KLaSi2O6 (Pmn21)

KLaSi2O6 was modelled from KLaC2O6 (Pmn21; itself made from BaCO3 by substitution) by replacing C by Si.

How was it computed?
We optimised the atoms and lattice with plane-wave PBEsol in VASP, keeping the symmetry. We then ran PBE+D3(BJ) (Quantum ESPRESSO) on the result. For comparison we relaxed it with the machine-learned potential SevenNet-0.

Computing times, on virtual CPUs of a shared server
Method | k-points | One run
PBEsol (VASP) | 4×3×3 | not given
PBE+D3(BJ) (Quantum ESPRESSO) | 4×3×3 | 6.1 min on 4 CPUs
SevenNet-0 | n/a | under 1 s on 1 CPU
One run is the wall time to compute the 20-atom cell from scratch, at fixed geometry with those k-points, plus any analysis of its bands, orbitals and charges, which differs between methods.

An atom moved by 0.9 Å as the cell relaxed, so its bonds may not be those that it was built with. The cell's proportions changed by 44% as it relaxed.

Where are the atoms?
{"space_group": "Pmn21 (No. 31)", "abc_angstrom": [6.315, 6.959, 7.106], "angles": [90, 90, 90], "sites": [["Si", "2a", 0, 0.1446, 0.3075], ["Si", "2a", 0, 0.7164, 0.1991], ["O", "4b", 0.2129, 0.6878, 0.3158], ["O", "4b", 0.2072, 0.1136, 0.1831], ["O", "2a", 0, 0.1854, 0.5228], ["O", "2a", 0, 0.7579, 0.9812], ["K", "2a", 0, 0.572, 0.6464], ["La", "2a", 0, 0.0759, 0.8453]]}

What does the calculation predict?
Method | Band gap (eV) | Formation energy (eV/atom) | Volume per atom (Å³) | Harmonic-mean electron mass (m_e)
PBEsol | 2.72 | −2.611 | 15.61 | 0.540
SevenNet-0 | n/a | −2.578 | 16.54 | n/a
PBE+D3(BJ) | 2.86 | n/a | n/a | 0.557

In PBEsol the gap is indirect; the valence edge is mainly O p; the conduction edge is mainly O p and O s. The hybrid HSE06@PBE in the program GPAW has no result, as it didn't converge within the allowed steps.

What is known of its stability?
At 0 K, SevenNet-0 finds it unstable, with imaginary vibration at the zone centre (down to 56i cm⁻¹).